Relaxed structures: Ag4Zn2Ga5

Films of Ag4Zn2Ga5 were cut with (001), (100) or (110) faces. Each has the bulk's composition, and bare surfaces. Indices refer to the conventional cell of the ordered crystal (C2/m). The in-plane lattice was held at the bulk's, and all atoms relaxed.

The (001) surface of Ag4Zn2Ga5 (C2/m), 12.6 Å film, relaxed in r2SCAN:
22
Lattice="2.95 0 0 -1.475 9.8078 0 0 0 24.9768" pbc="T T F"
Ag 1.475 6.735 7.135
Ag 0 9.225 7.116
Zn 0 1.617 7.292
Ga 1.475 3.802 7.71
Ga 0 5.712 9.132
Ga 1.475 8.469 9.301
Ga 1.475 1.15 9.742
Ga 0 3.337 10.208
Zn 1.475 6.557 11.169
Ag 0 8.933 11.606
Ag 0 1.481 12.463
Ag 1.475 4.021 12.514
Ag 0 6.377 13.371
Zn 1.475 8.753 13.808
Ga 1.475 2.165 14.769
Ga 0 4.352 15.235
Ga 1.475 6.841 15.676
Ga 0 9.598 15.845
Ga 0 1.7 17.267
Zn 1.475 3.885 17.684
Ag 1.475 8.575 17.842
Ag 0 6.085 17.861

The (100) surface of Ag4Zn2Ga5 (C2/m), 9.5 Å film, relaxed in r2SCAN:
11
Lattice="2.95 0 0 0 6.497 0 0 0 21.478" pbc="T T F"
Ga 0 5.988 6.832
Ag 1.475 3.862 7.241
Ga 0 1.772 7.862
Zn 1.475 6.451 9.307
Ag 0 4.25 9.769
Ga 1.475 2.151 10.739
Ag 0 0.053 11.71
Zn 1.475 4.349 12.171
Ga 0 2.531 13.616
Ag 1.475 0.44 14.237
Ga 0 4.811 14.646

The (100) surface of Ag4Zn2Ga5 (C2/m), 9.5 Å film, relaxed in PBEsol:
11
Lattice="2.9336 0 0 0 6.4551 0 0 0 21.478" pbc="T T F"
Ga 0 6.056 6.789
Ag 1.467 3.959 7.338
Ga 0 1.852 7.925
Zn 1.467 6.392 9.272
Ag 0 4.215 9.825
Ga 1.467 2.137 10.739
Ag 0 0.06 11.653
Zn 1.467 4.338 12.206
Ga 0 2.423 13.553
Ag 1.467 0.315 14.14
Ga 0 4.674 14.689

The (110) surface of Ag4Zn2Ga5 (C2/m), 8.7 Å film, relaxed in r2SCAN:
33
Lattice="6.497 -0.0013 0 -2.1532 9.6815 0 0 0 21.4283" pbc="T T F"
Ag 2.111 4.274 7.135
Ga 4.295 7.707 7.146
Zn 4.303 2.581 7.24
Ga -0.021 5.988 7.154
Ag 1.968 9.56 7.165
Ga -0.048 0.694 7.781
Ga 4.298 5.109 8.292
Ga 0.012 3.391 8.432
Ag 2.119 6.972 8.453
Zn -0.118 8.578 8.497
Ag 2.232 1.686 8.585
Ag 2.232 4.399 10.028
Ga -0.039 6.08 10.001
Ga 4.229 7.978 9.979
Ag 1.978 9.67 9.976
Zn 4.467 2.779 10.068
Ga 0 0.907 10.714
Ga 0.115 3.516 11.449
Ga 4.383 5.414 11.427
Ag 2.112 7.095 11.4
Zn -0.124 8.715 11.36
Ag 2.366 1.824 11.452
Ag 4.264 0.126 12.843
Zn 4.461 2.916 12.932
Ag 2.225 4.522 12.975
Ga 4.331 8.103 12.997
Ga 0.046 6.385 13.136
Ga 0.047 1.119 13.647
Zn 0.041 8.913 14.188
Ag 2.375 1.934 14.264
Ga 0.049 3.787 14.282
Ga 4.364 5.506 14.274
Ag 2.232 7.22 14.293

The (110) surface of Ag4Zn2Ga5 (C2/m), 8.7 Å film, relaxed in PBEsol:
33
Lattice="6.4551 0.0002 0 -2.1371 9.5836 0 0 0 21.4283" pbc="T T F"
Ga -0.022 5.916 7.134
Ga 4.234 7.642 7.061
Ag 2.107 4.239 7.198
Ag 1.969 9.471 7.183
Zn 4.282 2.573 7.279
Ga -0.048 0.699 7.827
Ga 4.262 5.108 8.368
Ag 2.094 6.906 8.447
Ga 0.029 3.365 8.507
Zn -0.123 8.509 8.464
Ag 2.224 1.68 8.622
Ga 4.205 7.882 9.914
Ga -0.026 6.039 9.994
Ag 1.974 9.567 9.967
Zn 4.433 2.742 10.086
Ag 2.203 4.356 10.056
Ga 0 0.898 10.714
Zn -0.115 8.637 11.342
Ga 4.344 5.34 11.434
Ag 2.115 7.023 11.372
Ag 2.344 1.812 11.461
Ga 0.113 3.497 11.514
Ag 4.231 0.115 12.806
Ga 4.289 8.014 12.921
Zn 4.441 2.87 12.964
Ag 2.224 4.473 12.981
Ga 0.056 6.271 13.06
Ga 0.048 1.097 13.601
Zn 0.036 8.806 14.149
Ag 2.349 1.908 14.245
Ag 2.211 7.14 14.23
Ga 4.34 5.463 14.294
Ga 0.084 3.737 14.367
